Relaxed structures: MgCdSeS

In MgCdSeS, every Cd atom was replaced by Zn, Hg or Pb. Each began in the structure of MgCdSeS, and the atoms and the lattice relaxed within its symmetry.

MgCdSeS (P1), relaxed in HSE06 (our DFT code):
8
Lattice="4.0129 0.0517 0.0069 0.1489 6.4524 -0.046 1.8854 0.0275 7.7457" pbc="T T T"
Cd 1.849 3.177 1.861
Se 3.865 4.95 1.886
Se 1.262 1.938 4.166
Cd 4.659 5.892 4.243
Mg 3.26 2.754 5.59
S 2.664 5.124 5.693
Mg 1.911 0.08 7.679
S 3.865 1.573 7.681

MgCdSeS (P1), relaxed in LDA (VASP):
8
Lattice="3.9506 0.0365 0.0038 0.1234 6.3568 -0.053 1.8504 0.0112 7.6161" pbc="T T T"
Cd 1.791 3.122 1.831
Se 3.77 4.856 1.85
Se 1.24 1.885 4.079
Cd 4.554 5.778 4.163
Mg 3.21 2.697 5.486
S 2.588 5.034 5.589
Mg 1.882 0.072 7.561
S 3.819 1.539 7.551

MgCdSeS (P1), relaxed in r2SCAN+rVV10 (our DFT code):
8
Lattice="3.9768 0.0686 0.0087 0.1751 6.4296 -0.0653 1.8722 0.0119 7.7135" pbc="T T T"
Cd 1.815 3.181 1.838
Se 3.797 4.972 1.876
Se 1.281 1.903 4.112
Cd 4.663 5.863 4.214
Mg 3.256 2.728 5.543
S 2.681 5.088 5.679
S 3.848 1.571 7.636
Mg 1.91 0.069 7.669

MgCdSeS (P1), relaxed in rMS-RPBEl (VASP):
8
Lattice="4.0554 0.0487 0.0058 0.145 6.511 -0.0492 1.9032 0.0228 7.8111" pbc="T T T"
Cd 1.858 3.211 1.882
Se 3.903 4.989 1.901
Se 1.275 1.945 4.197
Cd 4.704 5.936 4.275
Mg 3.297 2.77 5.628
S 2.686 5.161 5.742
Mg 1.926 0.084 7.74
S 3.901 1.586 7.747

MgCdSeS (P1), relaxed in HISS (our DFT code):
8
Lattice="3.9949 0.0472 0.0056 0.1413 6.4341 -0.0489 1.8745 0.0218 7.7131" pbc="T T T"
Cd 1.843 3.16 1.856
Se 3.849 4.921 1.874
Se 1.249 1.928 4.144
Cd 4.629 5.874 4.215
Mg 3.238 2.746 5.569
S 2.643 5.11 5.659
Mg 1.897 0.071 7.651
S 3.843 1.563 7.651

MgZnSeS (P1), relaxed in HSE06 (our DFT code):
8
Lattice="3.8633 -0.0553 0.0085 -0.0259 6.2449 -0.0664 1.8188 -0.0491 7.4447" pbc="T T T"
Mg 0.008 0.066 0.001
S 1.924 1.57 0.014
Zn 1.711 3.016 1.83
Se 3.702 4.542 1.865
Se 1.1 1.747 3.888
Zn 4.318 5.558 4.049
Mg 3.04 2.583 5.335
S 2.382 4.955 5.34

MgZnSeS (P1), relaxed in PBEsol (our DFT code):
8
Lattice="3.8277 -0.081 0.0159 -0.0681 6.2051 -0.0633 1.8166 -0.058 7.3931" pbc="T T T"
Mg 0.01 0.071 0.016
S 1.927 1.574 0.016
Zn 1.684 2.979 1.824
Se 3.656 4.469 1.876
Se 1.074 1.715 3.841
Zn 4.237 5.487 4.034
Mg 2.998 2.555 5.295
S 2.31 4.919 5.301

MgZnSeS (P1), relaxed in LDA (VASP):
8
Lattice="3.7902 -0.0865 0.0219 -0.0774 6.1456 -0.0614 1.8109 -0.0584 7.3301" pbc="T T T"
Mg 0.011 0.07 0.019
S 1.913 1.558 0.015
Zn 1.672 2.946 1.809
Se 3.623 4.419 1.866
Se 1.067 1.698 3.808
Zn 4.186 5.429 4.008
Mg 2.971 2.53 5.255
S 2.275 4.869 5.258

MgZnSeS (P1), relaxed in r2SCAN+rVV10 (our DFT code):
8
Lattice="3.8281 -0.0626 0.0093 -0.0381 6.2128 -0.0743 1.8038 -0.0623 7.3983" pbc="T T T"
Mg 0.015 0.071 0.019
S 1.924 1.578 0.01
Zn 1.681 2.998 1.814
Se 3.65 4.509 1.857
Se 1.086 1.713 3.834
Zn 4.266 5.508 4.022
Mg 3.01 2.553 5.288
S 2.344 4.916 5.308

MgZnSeS (P1), relaxed in HISS (our DFT code):
8
Lattice="3.8436 -0.0627 0.0115 -0.038 6.2237 -0.0695 1.8153 -0.0565 7.4146" pbc="T T T"
Mg 0.004 0.061 0.008
S 1.912 1.564 0.016
Zn 1.703 2.997 1.823
Se 3.684 4.508 1.861
Se 1.092 1.735 3.867
Zn 4.287 5.534 4.028
Mg 3.021 2.571 5.315
S 2.359 4.936 5.31

MgPbSeS (P1), relaxed in HSE06 (our DFT code):
8
Lattice="3.9871 0.5794 0.5435 0.9813 7.0511 0.4734 2.9114 0.8798 8.1555" pbc="T T T"
Pb 2.919 3.969 2.056
Se 4.539 6.131 3.069
Se 2.736 2.799 4.652
Pb 6.096 7.565 5.39
Mg 4.427 3.871 6.318
S 4.021 6.218 6.794
S 4.358 2.479 8.325
Mg 7.53 8.454 9.073

MgPbSeS (started in P1), relaxed in PBEsol (our DFT code) (doubtful: it relaxed to a cell whose proportions differ from the given one's by over 8%):
{"group": "Cm", "cell": {"a": 13.654, "b": 4.028, "c": 7.306, "beta": 97.1}, "sites": [["Mg", "2a", 0.1242, 0.5, 0.3056], ["Mg", "2a", 0.4137, 0.5, 0.9907], ["Pb", "2a", 0.1688, 0, 0.847], ["Pb", "2a", 0.3778, 0, 0.4479], ["S", "2a", 0.0168, 0.5, 0.0048], ["S", "2a", 0.2874, 0.5, 0.2007], ["Se", "2a", 0.0598, 0, 0.4797], ["Se", "2a", 0.2902, 0.5, 0.6945]]}

MgPbSeS (P1), relaxed in r2SCAN (our DFT code):
8
Lattice="3.9869 0.5796 0.5426 0.9787 7.0655 0.4789 2.9153 0.8902 8.1012" pbc="T T T"
Pb 2.922 3.992 2.005
Se 4.536 6.145 3.076
Se 2.741 2.806 4.605
Pb 6.091 7.585 5.368
Mg 4.432 3.885 6.262
S 4.02 6.221 6.79
S 4.361 2.494 8.278
Mg 7.53 8.481 9.044

MgPbSeS (P1), relaxed in LDA (VASP):
8
Lattice="3.9155 0.5695 0.5321 0.9411 6.9622 0.5969 2.8877 1.0353 7.5936" pbc="T T T"
Mg 3.544 0.571 0.598
Pb 2.896 4.056 1.64
Se 4.438 5.974 3.22
Se 2.738 2.719 4.227
Pb 5.958 7.599 5.245
Mg 4.383 4.003 5.724
S 3.93 6.176 6.721
S 4.286 2.693 7.843

MgPbSeS (P1), relaxed in r2SCAN+rVV10 (our DFT code):
8
Lattice="3.9685 0.5777 0.5394 0.9676 7.0518 0.5116 2.912 0.933 7.9275" pbc="T T T"
Mg 3.613 0.538 0.499
Pb 2.916 4.027 1.883
Se 4.509 6.118 3.106
Se 2.744 2.796 4.474
Pb 6.056 7.603 5.307
Mg 4.422 3.917 6.1
S 4 6.216 6.749
S 4.343 2.55 8.145

MgPbSeS (P1), relaxed in HISS (our DFT code):
8
Lattice="3.976 0.5778 0.5423 0.9761 7.0417 0.4791 2.9062 0.8873 8.1044" pbc="T T T"
Pb 2.911 3.967 2.047
Se 4.526 6.109 3.065
Se 2.73 2.802 4.62
Pb 6.078 7.562 5.363
Mg 4.414 3.879 6.282
S 4.01 6.221 6.757
S 4.348 2.479 8.276
Mg 7.509 8.45 9.035

MgZnSeS (P1), held on the lattice of MgCdSeS, relaxed in PBEsol (our DFT code):
8
Lattice="3.9858 0.04 0.0005 0.1296 6.4159 -0.0513 1.8605 0.0154 7.6826" pbc="T T T"
Mg 0.04 0.068 0.004
S 1.968 1.657 0.042
Zn 1.797 3.128 1.897
Se 3.912 4.754 1.969
Se 1.192 1.825 4.028
Zn 4.609 5.838 4.184
Mg 3.186 2.739 5.479
S 2.619 5.205 5.471

MgZnSeS (P1), held on the lattice of MgCdSeS, relaxed in r2SCAN (our DFT code):
8
Lattice="4.0019 0.0628 0.0083 0.1664 6.4529 -0.0604 1.8832 0.0153 7.7431" pbc="T T T"
Mg 0.05 0.064 0.009
S 1.973 1.668 0.035
Zn 1.796 3.148 1.9
Se 3.957 4.827 1.977
Se 1.225 1.841 4.065
Zn 4.683 5.894 4.217
Mg 3.225 2.762 5.519
S 2.681 5.23 5.525

MgZnSeS (P1), held on the lattice of MgCdSeS, relaxed in LDA (VASP):
8
Lattice="3.9508 0.0369 0.0036 0.1242 6.3573 -0.0531 1.8502 0.0112 7.617" pbc="T T T"
Mg 0.036 0.063 0.006
S 1.951 1.64 0.043
Zn 1.793 3.098 1.884
Se 3.877 4.701 1.954
Se 1.186 1.807 3.991
Zn 4.562 5.785 4.146
Mg 3.162 2.711 5.436
S 2.59 5.156 5.419

MgZnSeS (P1), held on the lattice of MgCdSeS, relaxed in r2SCAN+rVV10 (our DFT code):
8
Lattice="3.977 0.0686 0.0084 0.1751 6.4299 -0.0652 1.8719 0.0121 7.713" pbc="T T T"
Mg 0.049 0.064 0.013
S 1.967 1.669 0.034
Zn 1.802 3.144 1.895
Se 3.926 4.816 1.967
Se 1.225 1.827 4.035
Zn 4.658 5.875 4.194
Mg 3.21 2.749 5.498
S 2.67 5.21 5.503

MgZnSeS (P1), held on the lattice of MgCdSeS, relaxed in HISS (our DFT code):
8
Lattice="3.9948 0.0474 0.0057 0.1416 6.4335 -0.049 1.8747 0.0216 7.7138" pbc="T T T"
Mg 0.045 0.059 0.003
S 1.963 1.651 0.038
Zn 1.793 3.131 1.896
Se 3.945 4.79 1.972
Se 1.203 1.846 4.064
Zn 4.645 5.872 4.206
Mg 3.201 2.759 5.51
S 2.649 5.218 5.506
